Relaxed structures: Sc4P3S

Biaxial strain was applied to Sc4P3S in the (100) plane. Positive strain is tensile. Indices refer to the conventional cell of the ordered crystal (Cmmm). On the cubic axes of the simpler crystal in which S and P aren't told apart, (100) is of the type {110}. The atoms and the rest of the lattice relaxed, so that the only stress is the imposed one.

Sc4P3S (Cmmm), relaxed in LDA (our DFT code):
{"group": "Cmmm", "cell": {"a": 7.328, "b": 10.352, "c": 3.659}, "sites": [["P", "2c", 0, 0.5, 0.5], ["P", "4e", 0.25, 0.25, 0], ["S", "2d", 0, 0, 0.5], ["Sc", "4g", 0.2466, 0.5, 0], ["Sc", "4j", 0, 0.2512, 0.5]]}

Sc4P3S (Cmmm), relaxed in r2SCAN+D3(BJ)-ATM (our DFT code):
{"group": "Cmmm", "cell": {"a": 7.458, "b": 10.535, "c": 3.723}, "sites": [["P", "2c", 0, 0.5, 0.5], ["P", "4e", 0.25, 0.25, 0], ["S", "2d", 0, 0, 0.5], ["Sc", "4g", 0.2449, 0.5, 0], ["Sc", "4j", 0, 0.252, 0.5]]}

Sc4P3S (Cmmm), relaxed in vdW-DF-C09 (SIESTA):
{"group": "Cmmm", "cell": {"a": 7.413, "b": 10.473, "c": 3.703}, "sites": [["P", "2c", 0, 0.5, 0.5], ["P", "4e", 0.25, 0.25, 0], ["S", "2d", 0, 0, 0.5], ["Sc", "4g", 0.246, 0.5, 0], ["Sc", "4j", 0, 0.2515, 0.5]]}

Sc4P3S (Cmmm), -1.6% biaxial strain in the (100) plane, relaxed in r2SCAN (our DFT code):
{"group": "Cmmm", "cell": {"a": 7.56, "b": 10.411, "c": 3.68}, "sites": [["P", "2c", 0, 0.5, 0.5], ["P", "4e", 0.25, 0.25, 0], ["S", "2d", 0, 0, 0.5], ["Sc", "4g", 0.2445, 0.5, 0], ["Sc", "4j", 0, 0.2515, 0.5]]}

Sc4P3S (Cmmm), -1.6% biaxial strain in the (100) plane, relaxed in PBEsol (VASP):
{"group": "Cmmm", "cell": {"a": 7.478, "b": 10.291, "c": 3.637}, "sites": [["P", "2c", 0, 0.5, 0.5], ["P", "4e", 0.25, 0.25, 0], ["S", "2d", 0, 0, 0.5], ["Sc", "4g", 0.2458, 0.5, 0], ["Sc", "4j", 0, 0.2509, 0.5]]}

Sc4P3S (Cmmm), -1.6% biaxial strain in the (100) plane, relaxed in LDA (our DFT code):
{"group": "Cmmm", "cell": {"a": 7.402, "b": 10.187, "c": 3.601}, "sites": [["P", "2c", 0, 0.5, 0.5], ["P", "4e", 0.25, 0.25, 0], ["S", "2d", 0, 0, 0.5], ["Sc", "4g", 0.2465, 0.5, 0], ["Sc", "4j", 0, 0.2507, 0.5]]}

Sc4P3S (Cmmm), -1.6% biaxial strain in the (100) plane, relaxed in r2SCAN+D3(BJ)-ATM (our DFT code):
{"group": "Cmmm", "cell": {"a": 7.529, "b": 10.366, "c": 3.664}, "sites": [["P", "2c", 0, 0.5, 0.5], ["P", "4e", 0.25, 0.25, 0], ["S", "2d", 0, 0, 0.5], ["Sc", "4g", 0.2448, 0.5, 0], ["Sc", "4j", 0, 0.2514, 0.5]]}

Sc4P3S (Cmmm), -1.6% biaxial strain in the (100) plane, relaxed in vdW-DF-C09 (SIESTA):
{"group": "Cmmm", "cell": {"a": 7.488, "b": 10.306, "c": 3.644}, "sites": [["P", "2c", 0, 0.5, 0.5], ["P", "4e", 0.25, 0.25, 0], ["S", "2d", 0, 0, 0.5], ["Sc", "4g", 0.2459, 0.5, 0], ["Sc", "4j", 0, 0.251, 0.5]]}

Sc4P3S (Cmmm), -0.8% biaxial strain in the (100) plane, relaxed in r2SCAN (our DFT code):
{"group": "Cmmm", "cell": {"a": 7.525, "b": 10.496, "c": 3.71}, "sites": [["P", "2c", 0, 0.5, 0.5], ["P", "4e", 0.25, 0.25, 0], ["S", "2d", 0, 0, 0.5], ["Sc", "4g", 0.2446, 0.5, 0], ["Sc", "4j", 0, 0.2518, 0.5]]}

Sc4P3S (Cmmm), -0.8% biaxial strain in the (100) plane, relaxed in PBEsol (VASP):
{"group": "Cmmm", "cell": {"a": 7.44, "b": 10.375, "c": 3.667}, "sites": [["P", "2c", 0, 0.5, 0.5], ["P", "4e", 0.25, 0.25, 0], ["S", "2d", 0, 0, 0.5], ["Sc", "4g", 0.2459, 0.5, 0], ["Sc", "4j", 0, 0.2512, 0.5]]}

Sc4P3S (Cmmm), -0.8% biaxial strain in the (100) plane, relaxed in LDA (our DFT code):
{"group": "Cmmm", "cell": {"a": 7.365, "b": 10.269, "c": 3.63}, "sites": [["P", "2c", 0, 0.5, 0.5], ["P", "4e", 0.25, 0.25, 0], ["S", "2d", 0, 0, 0.5], ["Sc", "4g", 0.2465, 0.5, 0], ["Sc", "4j", 0, 0.2509, 0.5]]}

Sc4P3S (Cmmm), -0.8% biaxial strain in the (100) plane, relaxed in r2SCAN+D3(BJ)-ATM (our DFT code):
{"group": "Cmmm", "cell": {"a": 7.493, "b": 10.451, "c": 3.693}, "sites": [["P", "2c", 0, 0.5, 0.5], ["P", "4e", 0.25, 0.25, 0], ["S", "2d", 0, 0, 0.5], ["Sc", "4g", 0.2449, 0.5, 0], ["Sc", "4j", 0, 0.2517, 0.5]]}

Sc4P3S (Cmmm), -0.8% biaxial strain in the (100) plane, relaxed in vdW-DF-C09 (SIESTA):
{"group": "Cmmm", "cell": {"a": 7.45, "b": 10.389, "c": 3.673}, "sites": [["P", "2c", 0, 0.5, 0.5], ["P", "4e", 0.25, 0.25, 0], ["S", "2d", 0, 0, 0.5], ["Sc", "4g", 0.2459, 0.5, 0], ["Sc", "4j", 0, 0.2512, 0.5]]}

Sc4P3S (Cmmm), +0.8% biaxial strain in the (100) plane, relaxed in r2SCAN (our DFT code):
{"group": "Cmmm", "cell": {"a": 7.456, "b": 10.665, "c": 3.77}, "sites": [["P", "2c", 0, 0.5, 0.5], ["P", "4e", 0.25, 0.25, 0], ["S", "2d", 0, 0, 0.5], ["Sc", "4g", 0.2447, 0.5, 0], ["Sc", "4j", 0, 0.2524, 0.5]]}

Sc4P3S (Cmmm), +0.8% biaxial strain in the (100) plane, relaxed in PBEsol (VASP):
{"group": "Cmmm", "cell": {"a": 7.367, "b": 10.542, "c": 3.726}, "sites": [["P", "2c", 0, 0.5, 0.5], ["P", "4e", 0.25, 0.25, 0], ["S", "2d", 0, 0, 0.5], ["Sc", "4g", 0.246, 0.5, 0], ["Sc", "4j", 0, 0.2518, 0.5]]}

Sc4P3S (Cmmm), +0.8% biaxial strain in the (100) plane, relaxed in LDA (our DFT code):
{"group": "Cmmm", "cell": {"a": 7.292, "b": 10.435, "c": 3.689}, "sites": [["P", "2c", 0, 0.5, 0.5], ["P", "4e", 0.25, 0.25, 0], ["S", "2d", 0, 0, 0.5], ["Sc", "4g", 0.2466, 0.5, 0], ["Sc", "4j", 0, 0.2514, 0.5]]}

Sc4P3S (Cmmm), +0.8% biaxial strain in the (100) plane, relaxed in r2SCAN+D3(BJ)-ATM (our DFT code):
{"group": "Cmmm", "cell": {"a": 7.424, "b": 10.619, "c": 3.753}, "sites": [["P", "2c", 0, 0.5, 0.5], ["P", "4e", 0.25, 0.25, 0], ["S", "2d", 0, 0, 0.5], ["Sc", "4g", 0.245, 0.5, 0], ["Sc", "4j", 0, 0.2523, 0.5]]}

Sc4P3S (Cmmm), +0.8% biaxial strain in the (100) plane, relaxed in vdW-DF-C09 (SIESTA):
{"group": "Cmmm", "cell": {"a": 7.378, "b": 10.557, "c": 3.732}, "sites": [["P", "2c", 0, 0.5, 0.5], ["P", "4e", 0.25, 0.25, 0], ["S", "2d", 0, 0, 0.5], ["Sc", "4g", 0.246, 0.5, 0], ["Sc", "4j", 0, 0.2517, 0.5]]}

Sc4P3S (Cmmm), +1.6% biaxial strain in the (100) plane, relaxed in r2SCAN (our DFT code):
{"group": "Cmmm", "cell": {"a": 7.423, "b": 10.75, "c": 3.799}, "sites": [["P", "2c", 0, 0.5, 0.5], ["P", "4e", 0.25, 0.25, 0], ["S", "2d", 0, 0, 0.5], ["Sc", "4g", 0.2448, 0.5, 0], ["Sc", "4j", 0, 0.2528, 0.5]]}

Sc4P3S (Cmmm), +1.6% biaxial strain in the (100) plane, relaxed in PBEsol (VASP):
{"group": "Cmmm", "cell": {"a": 7.332, "b": 10.626, "c": 3.756}, "sites": [["P", "2c", 0, 0.5, 0.5], ["P", "4e", 0.25, 0.25, 0], ["S", "2d", 0, 0, 0.5], ["Sc", "4g", 0.2461, 0.5, 0], ["Sc", "4j", 0, 0.2521, 0.5]]}

Sc4P3S (Cmmm), +1.6% biaxial strain in the (100) plane, relaxed in LDA (our DFT code):
{"group": "Cmmm", "cell": {"a": 7.257, "b": 10.518, "c": 3.718}, "sites": [["P", "2c", 0, 0.5, 0.5], ["P", "4e", 0.25, 0.25, 0], ["S", "2d", 0, 0, 0.5], ["Sc", "4g", 0.2467, 0.5, 0], ["Sc", "4j", 0, 0.2517, 0.5]]}

Sc4P3S (Cmmm), +1.6% biaxial strain in the (100) plane, relaxed in r2SCAN+D3(BJ)-ATM (our DFT code):
{"group": "Cmmm", "cell": {"a": 7.391, "b": 10.704, "c": 3.783}, "sites": [["P", "2c", 0, 0.5, 0.5], ["P", "4e", 0.25, 0.25, 0], ["S", "2d", 0, 0, 0.5], ["Sc", "4g", 0.2451, 0.5, 0], ["Sc", "4j", 0, 0.2526, 0.5]]}

Sc4P3S (Cmmm), +1.6% biaxial strain in the (100) plane, relaxed in vdW-DF-C09 (SIESTA):
{"group": "Cmmm", "cell": {"a": 7.343, "b": 10.641, "c": 3.762}, "sites": [["P", "2c", 0, 0.5, 0.5], ["P", "4e", 0.25, 0.25, 0], ["S", "2d", 0, 0, 0.5], ["Sc", "4g", 0.246, 0.5, 0], ["Sc", "4j", 0, 0.252, 0.5]]}

Sc4P3S (Cmmm), +1.6% biaxial strain in the (100) plane, other dimensions held, relaxed in r2SCAN (our DFT code):
{"group": "Cmmm", "cell": {"a": 7.49, "b": 10.75, "c": 3.799}, "sites": [["P", "2c", 0, 0.5, 0.5], ["P", "4e", 0.25, 0.25, 0], ["S", "2d", 0, 0, 0.5], ["Sc", "4g", 0.2444, 0.5, 0], ["Sc", "4j", 0, 0.2527, 0.5]]}

Sc4P3S (Cmmm), +1.6% biaxial strain in the (100) plane, other dimensions held, relaxed in PBEsol (VASP):
{"group": "Cmmm", "cell": {"a": 7.404, "b": 10.626, "c": 3.756}, "sites": [["P", "2c", 0, 0.5, 0.5], ["P", "4e", 0.25, 0.25, 0], ["S", "2d", 0, 0, 0.5], ["Sc", "4g", 0.2456, 0.5, 0], ["Sc", "4j", 0, 0.252, 0.5]]}

Sc4P3S (Cmmm), +1.6% biaxial strain in the (100) plane, other dimensions held, relaxed in LDA (our DFT code):
{"group": "Cmmm", "cell": {"a": 7.329, "b": 10.518, "c": 3.718}, "sites": [["P", "2c", 0, 0.5, 0.5], ["P", "4e", 0.25, 0.25, 0], ["S", "2d", 0, 0, 0.5], ["Sc", "4g", 0.2463, 0.5, 0], ["Sc", "4j", 0, 0.2517, 0.5]]}

Sc4P3S (Cmmm), +1.6% biaxial strain in the (100) plane, other dimensions held, relaxed in r2SCAN+D3(BJ)-ATM (our DFT code):
{"group": "Cmmm", "cell": {"a": 7.458, "b": 10.704, "c": 3.783}, "sites": [["P", "2c", 0, 0.5, 0.5], ["P", "4e", 0.25, 0.25, 0], ["S", "2d", 0, 0, 0.5], ["Sc", "4g", 0.2447, 0.5, 0], ["Sc", "4j", 0, 0.2526, 0.5]]}

Sc4P3S (Cmmm), +1.6% biaxial strain in the (100) plane, other dimensions held, relaxed in vdW-DF-C09 (SIESTA):
{"group": "Cmmm", "cell": {"a": 7.414, "b": 10.641, "c": 3.762}, "sites": [["P", "2c", 0, 0.5, 0.5], ["P", "4e", 0.25, 0.25, 0], ["S", "2d", 0, 0, 0.5], ["Sc", "4g", 0.2457, 0.5, 0], ["Sc", "4j", 0, 0.2519, 0.5]]}
